Relaxed structures: TaMoN

Films of TaMoN with (11-20) faces were cut to different thicknesses. Each has the bulk's composition, and bare surfaces. The in-plane lattice was held at the bulk's, and all atoms relaxed.

TaMoN (R3m), relaxed in r2SCAN:
{"group": "R3m", "cell": {"a": 2.933, "c": 15.285}, "sites": [["Mo", "3a", 0, 0, 0.2462], ["N", "3a", 0, 0, 0.9985], ["Ta", "3a", 0, 0, 0.7553]]}

The (11-20) surface of TaMoN (R3m), 4.4 Å film, relaxed in r2SCAN:
9
Lattice="5.3693 0.0365 0 -1.6346 4.8094 0 0 0 15.94" pbc="T T F"
N 4.536 2.468 6.397
Ta 2.881 3.441 6.527
Mo 0.93 1.43 6.813
Ta 3.594 1.222 7.97
Mo 0.153 3.704 7.97
N 3.602 4.662 7.97
Mo 0.93 1.43 9.127
Ta 2.881 3.441 9.413
N 4.536 2.468 9.543

The (11-20) surface of TaMoN (R3m), 4.4 Å film, relaxed in PBEsol:
9
Lattice="5.2748 0 0 -1.6387 4.8214 0 0 0 15.94" pbc="T T F"
N -0.825 2.452 6.406
Ta 2.799 3.447 6.537
Mo 0.876 1.393 6.796
Ta 3.523 1.189 7.97
Mo 0.127 3.672 7.97
N 3.554 4.662 7.97
Mo 0.876 1.393 9.144
Ta 2.799 3.447 9.403
N -0.825 2.452 9.534

The (11-20) surface of TaMoN (R3m), 5.9 Å film, relaxed in r2SCAN:
12
Lattice="5.3693 0.0365 0 -1.6346 4.8094 0 0 0 17.41" pbc="T T F"
Ta 2.954 3.234 6.258
N -0.737 2.349 6.485
Mo 1.049 1.548 7.104
N 3.45 4.691 7.433
Mo 0.034 3.907 7.829
Ta 3.637 1.213 8.135
Ta 2.82 3.618 9.275
Mo 0.851 1.502 9.581
N 4.268 2.287 9.977
Mo 0.231 3.953 10.306
N -1.554 4.754 10.925
Ta 3.771 0.829 11.152

The (11-20) surface of TaMoN (R3m), 5.9 Å film, relaxed in PBEsol (doubtful: the cell's symmetry or starting geometry may have kept it from a lower structure):
12
Lattice="5.2748 0 0 -1.6387 4.8214 0 0 0 17.41" pbc="T T F"
N -0.788 2.437 6.541
Ta 2.77 3.429 6.56
Mo 0.864 1.395 6.731
Ta 3.487 1.133 7.937
N 3.622 4.755 7.908
Mo 0.135 3.727 7.958
Mo 0.954 1.316 9.452
N 4.441 2.344 9.502
Ta 2.667 3.544 9.473
Mo 0.045 3.806 10.679
N 0.031 0.026 10.869
Ta 3.589 1.018 10.85

The (11-20) surface of TaMoN (R3m), 7.4 Å film, relaxed in r2SCAN:
15
Lattice="5.3693 0.0365 0 -1.6346 4.8094 0 0 0 18.8801" pbc="T T F"
N -0.805 2.452 6.445
Ta 2.886 3.507 6.56
Mo 0.844 1.384 6.7
Ta 3.526 1.222 7.879
Mo 0.19 3.631 7.984
N -1.614 4.774 7.968
Mo 0.981 1.226 9.44
N 4.543 2.376 9.44
Ta 2.743 3.557 9.44
Mo 0.19 3.631 10.896
N -1.614 4.774 10.912
Ta 3.526 1.222 11.001
Mo 0.844 1.384 12.18
Ta 2.886 3.507 12.32
N -0.805 2.452 12.435

The (11-20) surface of TaMoN (R3m), 7.4 Å film, relaxed in PBEsol:
15
Lattice="5.2748 0 0 -1.6387 4.8214 0 0 0 18.8801" pbc="T T F"
N -0.803 2.457 6.428
Ta 2.807 3.501 6.565
Mo 0.803 1.358 6.691
Ta 3.469 1.198 7.883
Mo 0.146 3.622 7.985
N -1.609 4.798 7.973
Mo 0.952 1.219 9.44
N 4.461 2.356 9.44
Ta 2.68 3.54 9.44
Mo 0.146 3.622 10.895
N -1.609 4.798 10.907
Ta 3.469 1.198 10.998
Mo 0.803 1.358 12.189
Ta 2.807 3.501 12.315
N -0.803 2.457 12.452
